Monoclinic In2Al2N3Sb from first principles

In2Al2N3Sb was modelled from In2Al2N3P (Cm; itself made from AlN by substitution) by replacing P by Sb.

Our DFT code relaxed the cell in r2SCAN, with our DFT code's soft PAW datasets, plane waves to 500 eV, Gaussian smearing of 0.1 eV. A copy was also relaxed with the hybrid HSE06 (our DFT code), PBEsol (our DFT code) and the hybrid HISS+SOC (our DFT code).

Computing times, on virtual CPUs of a shared AMD EPYC server
Method | k-points | One run
r2SCAN (our DFT code) | 11×7×11 | 3.8 min on 1 CPU
PBEsol (our DFT code) | 11×7×11 | 2.2 min on 1 CPU
LAK (VASP) | 11×7×11 | not given
HSE06 (our DFT code) | 10×7×10 | 3.1 min on 8 CPUs
HISS+SOC (our DFT code) | 10×7×10 | 11 min on 16 CPUs
One run is the wall time to compute the 8-atom cell from scratch, at fixed geometry with those k-points, plus any analysis of its bands, orbitals and charges, which differs between methods.

A machine-learned potential finds that this structure, once disturbed, distorts and gains at least 37 meV per atom. HSE06 tends to make a metal's bands too wide and its moments too large, so a GGA is often nearer to measurement. HISS+SOC tends to make a metal's bands too wide and its moments too large, so a GGA is often nearer to measurement. HISS is a doubly range-separated hybrid on PBE, with exact exchange only at middle range. The density of states is a broadened average over interpolated bands, and can be 20% or more from the value at the Fermi level itself.

The crystal is monoclinic (Cm). Its primitive cell in extended XYZ format, in Å:
8
Lattice="0 3.4077 0 -6.5475 0 0.1072 -3.6235 -1.7038 6.1844" pbc="T T T"
N -5.454 1.704 5.401
N -4.301 0 2.471
N -9.304 0 5.51
Al -4.669 0 5.805
Al -2.788 0 3.541
Sb -1.332 1.704 2.217
In -5.39 1.704 3.227
In -4.353 0 0.128

Method | Formation energy (eV/atom) | Volume per atom (Å³) | Density of states at E_F (states/eV per atom) | Highest phonon at Γ (cm⁻¹)
r2SCAN | −0.270 | 17.08 | 0.18 | 698
HSE06 | −0.139 | 16.93 | 0.15 | 703
PBEsol | −0.185 | 16.83 | 0.19 | 685
HISS+SOC | n/a | 16.41 | 0.09 | n/a

It has no band gap in r2SCAN, and the states at the Fermi level are mainly N p and In s. It has none in HSE06 or HISS+SOC either. Local-orbital LDA in the program SIESTA disagrees on the formation energy, giving −0.466 eV/atom.

At 0 K, r2SCAN finds no imaginary vibration at the zone centre.